Computed properties of MgMn2Se2Te (Imm2)

This crystal was built from MgZn2Se2Te (Imm2; itself made from ZnSe by substitution) by replacing Zn by Mn.

We optimised the atoms and lattice with plane-wave HSE06 in our DFT code, keeping the symmetry. For comparison we relaxed it with r2SCAN (our DFT code) and the machine-learned potential PET-OMat-S.

Computing times, on virtual CPUs of a shared AMD EPYC server
Method | k-points | One run
HSE06 (our DFT code) | 4×4×4 | 2.1 min on 2 CPUs
r2SCAN (our DFT code) | 10×10×10 | 2.8 min on 4 CPUs
r2SCAN+rVV10 (our DFT code) | 10×10×10 | 2.5 min on 2 CPUs
TM (VASP) | 10×10×10 | not given
PET-OMat-S | n/a | under 1 s on 1 CPU
PBEsol+DMFT (w2dynamics) | 8×8×8 | not given
One run is the wall time to compute the 6-atom cell from scratch, at fixed geometry with those k-points, plus any analysis of its bands, orbitals and charges, which differs between methods. Semilocal runs correct the energies, forces and stresses of HSE06 (our DFT code) for a coarse k-mesh, and a single run's time leaves them out. DMFT's k-points and times are for primitive cells, which can have fewer atoms, and one run covers its bands and all the iterations of its loop.

Spin-orbit coupling is left out of the properties listed below, though the crystal holds Te. The formation energy's elemental references include antiferromagnetic fcc Mn. The HSE06 k-mesh is coarse, which can put its gap about 0.05 eV off. Bulk MgMn2Se2Te was computed with parallel spins. At its relaxed geometry under PBEsol, the lower of two antiparallel starts ends about 170 meV per magnetic atom lower, so the moment, gap and stability given are not the ground state's.

The crystal is orthorhombic (Imm2). Its primitive cell in POSCAR format:
MgMn2Se2Te
1.0
-4.3349 0 0
0 0 -6.0841
2.1674 -6.4733 -3.042
Mg Mn Se Te
1 2 2 1
Direct
0 0.973 0
0.324 0.6895 0.6481
0.676 0.3375 0.3519
0.8307 0.9166 0.6613
0.1693 0.5779 0.3387
0.5 0.2555 0

At 0 K, HSE06 finds no imaginary vibration at the zone centre.

Band gap (eV): HSE06 gives 2.10, r2SCAN gives 1.35
Formation energy (eV/atom): HSE06 gives −1.034, r2SCAN gives −0.954, PET-OMat-S gives −0.563
Spin moment per atom (μB): HSE06 gives 1.67, r2SCAN gives 1.67
Volume per atom (Å³): HSE06 gives 28.45, r2SCAN gives 28.04, PET-OMat-S gives 28.33
Bulk modulus (GPa): PET-OMat-S gives 44
Harmonic-mean electron mass (m_e): r2SCAN gives 1.717

Local-orbital vdW-DF-C09 in the program SIESTA disagrees on the harmonic-mean electron mass, giving 4.849 m_e. LDA in the program VASP disagrees on the band gap, giving 0.25 eV. Dynamical mean-field theory (PBEsol+DMFT in w2dynamics; U = 6 eV and J = 0.76 eV on Mn d; a static U of 3 eV on Se p and 2 eV on Te p) describes the paramagnet at 600 K. Such results depend on U and J, and a gap is typically 0.6 eV off. The paramagnet is an insulator, whose gap is set by a wide band with few states. It has a gap of about 2.4 eV and unscreened d moments of up to 4.8 μB.